Relaxed structures: TiSnSSe3

The amount of As in TiSnSSe3 was varied, by putting it in place of one Se atom (site 1 of 3) in cells of 24 and 12 atoms. In each cell the atoms and the lattice relaxed.

TiSnSSe3 (Pm), relaxed in r2SCAN+D3(BJ) (VASP):
{"group": "Pm", "cell": {"a": 6.026, "b": 3.639, "c": 6.454, "beta": 90.71}, "sites": [["S", "1a", 0.763, 0, 0.3185], ["Se", "1a", 0.2523, 0, 0.6867], ["Se", "1b", 0.2514, 0.5, 0.1514], ["Se", "1b", 0.7441, 0.5, 0.8396], ["Sn", "1b", 0.0024, 0.5, 0.4952], ["Ti", "1a", 0.9867, 0, 0.0086]]}

TiSnSSe3 (Pm), relaxed in rev-vdW-DF2 (VASP):
{"group": "Pm", "cell": {"a": 5.944, "b": 3.614, "c": 6.567, "beta": 90.13}, "sites": [["S", "1a", 0.756, 0, 0.6869], ["Se", "1a", 0.2585, 0, 0.3058], ["Se", "1b", 0.2586, 0.5, 0.8529], ["Se", "1b", 0.7391, 0.5, 0.1578], ["Sn", "1b", 0.0027, 0.5, 0.5068], ["Ti", "1a", 0.9852, 0, 0.9898]]}

As substituting for Se (site 1 of 3) in TiSnSSe3 (Pm), 16.7% As, relaxed in r2SCAN+D3(BJ) (VASP):
12
Lattice="-6.5199 3.6885 1.0782 6.5199 3.6885 -1.0782 1.2372 3.6885 -6.4704" pbc="T T T"
As 3.25 5.533 -6.095
Se 2.308 9.221 -5.11
S -0.472 3.83 -4.548
S -0.472 7.236 -4.548
Sn 1.254 5.533 -3.786
Sn 0.51 1.844 -3.118
Se 5.05 5.533 -2.295
Se 1.789 3.617 -1.271
Se -1.506 5.533 -1.346
Ti 6.123 3.517 -1.099
Se -4.731 3.76 -0.193
Ti -0.397 3.86 -0.021

As substituting for Se (site 1 of 3) in TiSnSSe3 (Pm), 16.7% As, relaxed in rev-vdW-DF2 (VASP):
12
Lattice="-6.502 3.6892 1.1204 6.502 3.6892 -1.1204 1.2684 3.6892 -6.5147" pbc="T T T"
As 3.306 5.534 -6.112
Se 2.353 9.223 -5.155
S -0.467 3.832 -4.602
S -0.467 7.236 -4.602
Sn 1.297 5.534 -3.815
Sn 0.539 1.845 -3.136
Se 5.026 5.534 -2.33
Se -1.512 5.534 -1.37
Se 1.795 3.646 -1.265
Ti 6.092 3.516 -1.141
Se -4.707 3.733 -0.145
Ti -0.41 3.863 -0.02
